Relaxed structures: Zn2SO

Films of Zn2SO with (010) faces were cut to different thicknesses. Each has the bulk's composition, and bare surfaces. Indices refer to the conventional cell of the ordered crystal (Cm). The in-plane lattice was held at the bulk's, and all atoms relaxed.

Zn2SO (Cm), relaxed in PBEsol (VASP):
{"group": "Cm", "cell": {"a": 6.105, "b": 10.431, "c": 5.704, "beta": 90.0}, "sites": [["O", "2a", 0.3213, 0, 0.3794], ["O", "4b", 0.1703, 0.1604, 0.881], ["S", "2a", 0.152, 0.5, 0.8777], ["S", "4b", 0.3429, 0.3278, 0.3755], ["Zn", "2a", 0.1302, 0.5, 0.473], ["Zn", "2a", 0.2949, 0, 0.0296], ["Zn", "4b", 0.1841, 0.1493, 0.5338], ["Zn", "4b", 0.3536, 0.314, 0.9707]]}

The (010) surface of Zn2SO (Cm), 5.2 Å film, relaxed in PBEsol (VASP):
12
Lattice="5.7042 0 0 -0.0002 6.1052 0 0 0 16.8816" pbc="T T F"
S 2.154 1.95 6.387
Zn 0.063 2.45 6.885
O 4.919 4.114 6.898
Zn 3.063 3.887 7.076
Zn 2.595 0.864 8.441
S 4.926 0.98 8.441
Zn 0.09 4.983 8.441
O 2.118 5.002 8.441
Zn 3.063 3.887 9.805
Zn 0.063 2.45 9.996
O 4.919 4.114 9.984
S 2.154 1.95 10.495

The (010) surface of Zn2SO (Cm), 10.4 Å film, relaxed in PBEsol (VASP):
24
Lattice="5.7042 0 0 -0.0002 6.1052 0 0 0 22.0974" pbc="T T F"
S 2.185 1.963 6.238
Zn 0.146 2.381 6.965
O 4.94 4.007 7.075
Zn 3.075 3.797 7.181
Zn 2.666 0.824 8.203
O 2.146 5.022 8.402
S 4.962 0.94 8.494
Zn 0.139 4.929 8.515
S 2.109 2.118 10.111
Zn 2.991 4.257 10.072
O 4.972 4.154 10.185
Zn 5.5 2.239 10.372
Zn 5.5 5.291 11.725
O 4.972 1.102 11.913
Zn 2.991 1.205 12.025
S 2.109 5.171 11.986
Zn 0.139 1.876 13.582
S 4.961 3.992 13.603
O 2.146 1.969 13.695
Zn 2.666 3.877 13.895
Zn 3.075 0.744 14.917
O 4.94 0.955 15.023
Zn 0.146 5.434 15.132
S 2.185 5.015 15.859

The (010) surface of Zn2SO (Cm), 15.6 Å film, relaxed in PBEsol (VASP):
36
Lattice="5.7042 0 0 -0.0002 6.1052 0 0 0 27.3132" pbc="T T F"
S 2.189 1.916 6.233
Zn 0.166 2.339 7.008
Zn 3.087 3.756 7.146
O 4.955 3.965 7.098
Zn 2.687 0.794 8.204
O 2.159 4.994 8.351
Zn 0.158 4.899 8.53
S 4.977 0.909 8.553
Zn 3.024 4.225 10.002
S 2.13 2.1 10.107
O 4.993 4.128 10.209
Zn 5.529 2.217 10.43
S 2.107 5.203 11.845
Zn 5.496 5.281 11.753
O 4.987 1.101 12.008
Zn 2.997 1.201 12.058
Zn 0.139 1.867 13.657
O 2.141 2.017 13.657
Zn 2.667 3.914 13.657
S 4.972 4.035 13.657
O 4.987 1.101 15.305
Zn 2.997 1.201 15.256
S 2.107 5.203 15.468
Zn 5.496 5.281 15.56
Zn 5.529 2.217 16.883
O 4.993 4.128 17.104
S 2.13 2.1 17.206
Zn 3.024 4.225 17.311
S 4.977 0.909 18.76
Zn 0.158 4.899 18.783
O 2.159 4.994 18.962
Zn 2.687 0.794 19.109
Zn 3.087 3.756 20.167
O 4.955 3.965 20.216
Zn 0.166 2.339 20.305
S 2.189 1.916 21.08
